Relaxed structures: Hf4ZrTi2IrSi8

The amount of Na in Hf4ZrTi2IrSi8 was varied, by putting it in place of one Hf atom (site 3 of 4) in cells of 32 and 16 atoms. In each cell the atoms and the lattice relaxed.

Na substituting for Hf (site 3 of 4) in Hf4ZrTi2IrSi8 (Pm), 12.5% Na, relaxed in r2SCAN:
32
Lattice="0 -7.5236 0 -6.7229 -3.7618 0.0403 0.0622 3.7618 -10.194" pbc="T T T"
Si -3.649 -5.638 -9.512
Hf -5.516 -3.762 -9.492
Si -3.649 -1.886 -9.512
Hf -5.511 0 -9.472
Zr -2.184 -3.762 -8.293
Si -0.24 -1.88 -8.315
Zr -2.187 0 -8.325
Si -0.24 1.88 -8.315
Ti -4.54 -5.653 -6.974
Ti -4.54 -1.87 -6.974
Si -6.339 -7.524 -6.831
Si -6.341 -3.762 -6.808
Si -3.185 -3.762 -5.776
Si -3.143 0 -5.758
Hf -1.18 -5.611 -5.683
Hf -1.18 -1.912 -5.683
Ti -5.487 -7.524 -4.417
Ti -5.459 -3.762 -4.375
Si -3.7 -5.642 -4.298
Si -3.7 -1.882 -4.298
Na -2.1 -7.524 -3.175
Si -0.122 -5.653 -3.246
Hf -2.044 -3.762 -3.215
Si -0.122 -1.87 -3.246
Si -6.199 -7.524 -1.873
Ir -4.501 -5.627 -1.9
Si -6.231 -3.762 -1.857
Ir -4.501 -1.897 -1.9
Si -3.223 -7.524 -0.805
Si -3.203 -3.762 -0.82
Hf -1.177 -5.647 -0.655
Hf -1.177 -1.877 -0.655

Na substituting for Hf (site 3 of 4) in Hf4ZrTi2IrSi8 (Pm), 12.5% Na, relaxed in PBEsol:
32
Lattice="0 -7.5083 0 -6.664 -3.7541 0.0436 0.0669 3.7541 -10.1476" pbc="T T T"
Si -3.607 -5.626 -9.447
Hf -5.462 -3.754 -9.442
Si -3.607 -1.882 -9.447
Hf -5.459 0 -9.423
Zr -2.155 -3.754 -8.256
Si -0.233 -1.876 -8.28
Zr -2.157 0 -8.284
Si -0.233 1.876 -8.28
Ti -4.496 -5.641 -6.937
Ti -4.496 -1.867 -6.937
Si -6.275 -7.508 -6.788
Si -6.275 -3.754 -6.763
Si -3.155 -3.754 -5.761
Hf -1.17 -5.602 -5.668
Hf -1.17 -1.906 -5.668
Si -3.118 0 -5.746
Ti -5.441 -7.508 -4.39
Si -3.665 -5.633 -4.277
Ti -5.405 -3.754 -4.346
Si -3.665 -1.875 -4.277
Na -2.082 -7.508 -3.165
Si -0.127 -5.642 -3.243
Hf -2.034 -3.754 -3.199
Si -0.127 -1.867 -3.243
Si -6.147 -7.508 -1.857
Ir -4.463 -5.615 -1.889
Ir -4.463 -1.893 -1.889
Si -6.174 -3.754 -1.839
Si -3.188 -7.508 -0.801
Si -3.174 -3.754 -0.811
Hf -1.165 -5.634 -0.655
Hf -1.165 -1.874 -0.655

Na substituting for Hf (site 3 of 4) in Hf4ZrTi2IrSi8 (Pm), 25% Na, relaxed in r2SCAN:
16
Lattice="0 -3.7524 0 6.7946 0 -0.0358 -0.0553 0 10.175" pbc="T T T"
Si 3.033 -1.876 0.634
Hf 1.149 0 0.668
Si 6.467 -1.876 1.841
Zr 4.492 0 1.857
Ti 2.114 -1.876 3.154
Si 0.306 0 3.326
Si 3.522 0 4.393
Hf 5.541 -1.876 4.453
Ti 1.208 0 5.724
Si 3.023 -1.876 5.862
Si 6.661 -1.876 6.922
Na 4.662 0 6.956
Ir 2.208 -1.876 8.264
Si 0.485 0 8.266
Si 3.491 0 9.317
Hf 5.553 -1.876 9.477

Na substituting for Hf (site 3 of 4) in Hf4ZrTi2IrSi8 (Pm), 25% Na, relaxed in PBEsol:
16
Lattice="0 -3.7417 0 6.7411 0 -0.0394 -0.0605 0 10.1276" pbc="T T T"
Si 3.017 -1.871 0.647
Hf 1.143 0 0.668
Si 6.418 -1.871 1.824
Zr 4.465 0 1.846
Ti 2.099 -1.871 3.139
Si 0.309 0 3.321
Hf 5.49 -1.871 4.418
Si 3.487 0 4.357
Ti 1.194 0 5.704
Si 2.995 -1.871 5.836
Si 6.592 -1.871 6.872
Na 4.616 0 6.917
Ir 2.176 -1.871 8.225
Si 0.471 0 8.232
Si 3.465 0 9.272
Hf 5.509 -1.871 9.427
